Relaxed structures: ZrPtSi

A uniaxial stress strained ZrPtSi along [100]. Positive strain is tensile. Indices refer to the conventional cell of the ordered crystal (P4222). The atoms and the rest of the lattice relaxed, so that the only stress is the imposed one.

ZrPtSi (P4222), -0.5% uniaxial strain along [100], relaxed in PBEsol (Quantum ESPRESSO):
{"group": "P222", "cell": {"a": 6.041, "b": 6.118, "c": 6.161}, "sites": [["Pt", "4u", 0.25, 0.2639, 0.2355], ["Si", "1a", 0, 0, 0], ["Si", "1c", 0, 0.5, 0], ["Si", "1e", 0.5, 0.5, 0], ["Si", "1h", 0.5, 0.5, 0.5], ["Zr", "1b", 0.5, 0, 0], ["Zr", "1d", 0, 0, 0.5], ["Zr", "1f", 0.5, 0, 0.5], ["Zr", "1g", 0, 0.5, 0.5]]}

ZrPtSi (P4222), +0.5% uniaxial strain along [100], relaxed in PBEsol (Quantum ESPRESSO):
{"group": "P222", "cell": {"a": 6.015, "b": 6.135, "c": 6.179}, "sites": [["Pt", "4u", 0.25, 0.236, 0.7354], ["Si", "1a", 0, 0, 0], ["Si", "1d", 0, 0, 0.5], ["Si", "1f", 0.5, 0, 0.5], ["Si", "1h", 0.5, 0.5, 0.5], ["Zr", "1b", 0.5, 0, 0], ["Zr", "1c", 0, 0.5, 0], ["Zr", "1e", 0.5, 0.5, 0], ["Zr", "1g", 0, 0.5, 0.5]]}

ZrPtSi (P4222), +1% uniaxial strain along [100], relaxed in PBEsol (Quantum ESPRESSO):
{"group": "P222", "cell": {"a": 6.002, "b": 6.123, "c": 6.21}, "sites": [["Pt", "4u", 0.2499, 0.2363, 0.735], ["Si", "1a", 0, 0, 0], ["Si", "1d", 0, 0, 0.5], ["Si", "1f", 0.5, 0, 0.5], ["Si", "1h", 0.5, 0.5, 0.5], ["Zr", "1b", 0.5, 0, 0], ["Zr", "1c", 0, 0.5, 0], ["Zr", "1e", 0.5, 0.5, 0], ["Zr", "1g", 0, 0.5, 0.5]]}

ZrPtSi (P4222), +1% uniaxial strain along [100], other dimensions held, relaxed in PBEsol (Quantum ESPRESSO):
{"group": "P222", "cell": {"a": 6.028, "b": 6.149, "c": 6.21}, "sites": [["Pt", "4u", 0.2499, 0.2365, 0.7355], ["Si", "1a", 0, 0, 0], ["Si", "1d", 0, 0, 0.5], ["Si", "1f", 0.5, 0, 0.5], ["Si", "1h", 0.5, 0.5, 0.5], ["Zr", "1b", 0.5, 0, 0], ["Zr", "1c", 0, 0.5, 0], ["Zr", "1e", 0.5, 0.5, 0], ["Zr", "1g", 0, 0.5, 0.5]]}
